Relaxed structures: CsYHf2O6

In CsYHf2O6, every Y atom was replaced by Sc, In or La. Each began in the structure of CsYHf2O6, and the atoms and the lattice relaxed within its symmetry.

CsScHf2O6 (P4/mmm), held on the lattice of CsYHf2O6, relaxed in PBE (VASP):
{"group": "P4/mmm", "cell": {"a": 4.135, "c": 8.265}, "sites": [["Cs", "1b", 0, 0, 0.5], ["Hf", "2h", 0.5, 0.5, 0.2417], ["O", "1c", 0.5, 0.5, 0], ["O", "1d", 0.5, 0.5, 0.5], ["O", "4i", 0, 0.5, 0.2003], ["Sc", "1a", 0, 0, 0]]}
